Computed properties of SnGe3S6Se2 (R-3m)

This crystal was derived from Sn2S3Se (R-3m; itself made from SnS2 by substitution) by replacing 75% of the Sn by Ge in an ordered pattern.

How was it computed?
We optimised the atoms and lattice with plane-wave LDA in our DFT code, keeping the symmetry. For comparison we relaxed it with the machine-learned potential PET-OMAD-S.

Computing times, on virtual CPUs of a shared Intel Xeon (Granite Rapids) server
Method | k-points | Work | Runs | Total CPU time
LDA (our DFT code) | 5×5×5 | 5 cells of 12 atoms, relaxed, with elastic constants | 152 | 4.9 h
PET-OMAD-S | n/a | 5 cells of 12 atoms, relaxed, some with phonons and elastic constants | 143 | 4 min
This crystal was computed as one of a series. A total includes any relaxation, mostly from another method's geometry, and further runs for band edges, spin states, other properties or references, whose cells and meshes can differ.

The formation energy's elemental references include the S8 molecule.

What does the calculation predict?
Property | LDA | PET-OMAD-S
Formation energy (eV/atom) | −0.322 | −0.286
Volume per atom (Å³) | 20.28 | 20.53
Bulk modulus (GPa) | 52 | 48
Shear modulus (GPa) | 30 | 31
Debye temperature from elasticity (K) | 308 | 314

It has no band gap in LDA. Local-orbital PBE in the program SIESTA disagrees on the volume per atom, giving 22.37 Å³.

What is known of its stability?
At 0 K, PET-OMAD-S finds no imaginary vibration at the zone centre. Its LDA energy of mixing from Sn2S3Se and Ge2S3Se in the R-3m structure is +7 meV/atom.

Where are the atoms?
The crystal is trigonal (R-3m). Its primitive cell in extended XYZ format, in Å:
12
Lattice="3.4804 2.0094 5.801 -3.4804 2.0094 5.801 0 -4.0188 5.801" pbc="T T T"
S 1.748 -1.009 10.03
S 0 2.019 10.03
S -1.748 -1.009 10.03
S -1.748 1.009 7.373
S 0 -2.019 7.373
S 1.748 1.009 7.373
Se 0 0 12.961
Se 0 0 4.442
Ge -1.74 1.005 2.9
Ge 0 -2.009 2.9
Ge 1.74 1.005 2.9
Sn 0 0 0

Sn has 6 S at 2.54 Å; Ge has 4 S at 2.41 and 2 Se at 2.53 Å.